Li2InGaO4 (I-4)

This crystal was built from Li2InGaS4 (I-4) by replacing S by O.

Method
HSE06: hybrid DFT (our DFT code), gave the structure
r2SCAN: meta-GGA DFT (our DFT code), relaxed for itself
RPA@r2SCAN: random-phase approximation (VASP), at the HSE06 geometry

Computing times, on virtual CPUs of a shared AMD EPYC server
Method | k-points | One run
HSE06 (our DFT code) | 5×5×5 | 75 s on 1 CPU
r2SCAN (our DFT code) | 8×8×8 | 56 s on 1 CPU
r2SCAN+D3(BJ)-ATM (our DFT code) | 8×8×8 | 29 s on 1 CPU
SCAN+rVV10 (VASP) | 8×8×8 | not given
DD-r2SCANH (our DFT code) | 4×4×4 | 52 s on 1 CPU
RPA@r2SCAN (VASP) | n/a | not given
One run is the wall time to compute the 8-atom cell from scratch, at fixed geometry with those k-points, plus any analysis of its bands, orbitals and charges, which differs between methods. One run of DD-r2SCANH (our DFT code) leaves out the run for its permittivity. Semilocal runs correct the energies, forces and stresses of HSE06 (our DFT code) for a coarse k-mesh, and a single run's time leaves them out. The RPA's time for a cell covers about twenty starts of its program, on the primitive cell and several k-meshes, which count as one run.

The RPA's numerical error is about 5 meV per atom in a crystal with a clear gap and 15 in one without, or at times three times that, so it doesn't resolve smaller differences.

Structure
data_Li2InGaO4
_symmetry_space_group_name_H-M 'I-4'
_symmetry_Int_Tables_number 82
_cell_length_a 4.543
_cell_length_b 4.543
_cell_length_c 9.161
_cell_angle_alpha 90
_cell_angle_beta 90
_cell_angle_gamma 90
loop_
_atom_site_label
_atom_site_fract_x
_atom_site_fract_y
_atom_site_fract_z
Li1 0 0 0
Li2 0.5 0 0.25
O1 0.2286 0.2579 0.1325
Ga1 0 0.5 0.25
In1 0 0 0.5

Li has 4 O at 1.98 to 2.01 Å; In has 4 O at 2.05 Å; Ga has 4 O at 1.86 Å.

Properties
Property | HSE06 | r2SCAN | RPA@r2SCAN
Band gap (eV) | 3.94 | 2.85 | n/a
Formation energy (eV/atom) | −1.897 | −2.023 | −2.065
Volume per atom (Å³) | 11.81 | 11.76 | n/a
Harmonic-mean electron mass (m_e) | n/a | 0.377 | n/a
Harmonic-mean hole mass (m_e) | n/a | 1.06 | n/a

In HSE06 the gap is direct. The hybrid DD-r2SCANH in our DFT code disagrees on the band gap, giving 5.37 eV.

Stability
At 0 K, HSE06 finds no imaginary vibration at the zone centre.